Relaxed structures: SnSb2S2Te2

Biaxial strain was applied to a sheet of SnSb2S2Te2 in its plane. Positive strain is tensile. Only the atoms relaxed in the strained cells.

A sheet of SnSb2S2Te2, unstable to distortion according to a learned potential, relaxed in PBE (VASP):
7
Lattice="4.1685 0 0 -2.0843 3.61 0 0 0 23.2874" pbc="T T F"
Te 0 0 6.464
Sb 0 2.407 8.226
S 2.084 1.203 9.924
Sb 0 0 11.584
S 0 2.407 12.943
Sn 2.084 1.203 15.182
Te 0 0 16.867

A sheet of SnSb2S2Te2, unstable to distortion according to a learned potential, relaxed in revPBE (GPAW):
7
Lattice="4.1838 0 0 -2.0919 3.6233 0 0 0 23.2874" pbc="T T F"
Te 0 0 6.372
Sb 0 2.416 8.134
S 2.092 1.208 9.854
Sb 0 0 11.541
S 0 2.416 12.897
Sn 2.092 1.208 15.352
Te 0 0 17.04

A sheet of SnSb2S2Te2, +1% biaxial strain in its plane, relaxed in PBE (VASP):
7
Lattice="4.21 0 0 -2.105 3.646 0 0 0 23.2874" pbc="T T F"
Te 0 0 6.536
Sb 0 2.431 8.279
S 2.105 1.215 9.956
Sb 0 0 11.593
S 0 2.431 12.93
Sn 2.105 1.215 15.114
Te 0 0 16.782

A sheet of SnSb2S2Te2, +1% biaxial strain in its plane, relaxed in revPBE (GPAW):
7
Lattice="4.2255 0 0 -2.1128 3.6594 0 0 0 23.2874" pbc="T T F"
Te 0 0 6.454
Sb 0 2.44 8.196
S 2.113 1.22 9.899
Sb 0 0 11.563
S 0 2.44 12.901
Sn 2.113 1.22 15.254
Te 0 0 16.923

A sheet of SnSb2S2Te2, +2% biaxial strain in its plane, relaxed in PBE (VASP):
7
Lattice="4.2517 0 0 -2.1259 3.6821 0 0 0 23.2874" pbc="T T F"
Te 0 0 6.602
Sb 0 2.455 8.326
S 2.126 1.227 9.983
Sb 0 0 11.6
S 0 2.455 12.915
Sn 2.126 1.227 15.057
Te 0 0 16.708

A sheet of SnSb2S2Te2, +2% biaxial strain in its plane, relaxed in revPBE (GPAW):
7
Lattice="4.2674 0 0 -2.1337 3.6957 0 0 0 23.2874" pbc="T T F"
Te 0 0 6.525
Sb 0 2.464 8.248
S 2.134 1.232 9.932
Sb 0 0 11.575
S 0 2.464 12.894
Sn 2.134 1.232 15.182
Te 0 0 16.834

A sheet of SnSb2S2Te2, +4% biaxial strain in its plane, relaxed in PBE (VASP):
7
Lattice="4.3351 0 0 -2.1675 3.7543 0 0 0 23.2874" pbc="T T F"
Te 0 0 6.729
Sb 0 2.503 8.415
S 2.168 1.251 10.032
Sb 0 0 11.608
S 0 2.503 12.878
Sn 2.168 1.251 14.956
Te 0 0 16.573

A sheet of SnSb2S2Te2, +4% biaxial strain in its plane, relaxed in revPBE (GPAW):
7
Lattice="4.351 0 0 -2.1755 3.7681 0 0 0 23.2874" pbc="T T F"
Te 0 0 6.654
Sb 0 2.512 8.339
S 2.176 1.256 9.986
Sb 0 0 11.589
S 0 2.512 12.867
Sn 2.176 1.256 15.068
Te 0 0 16.687
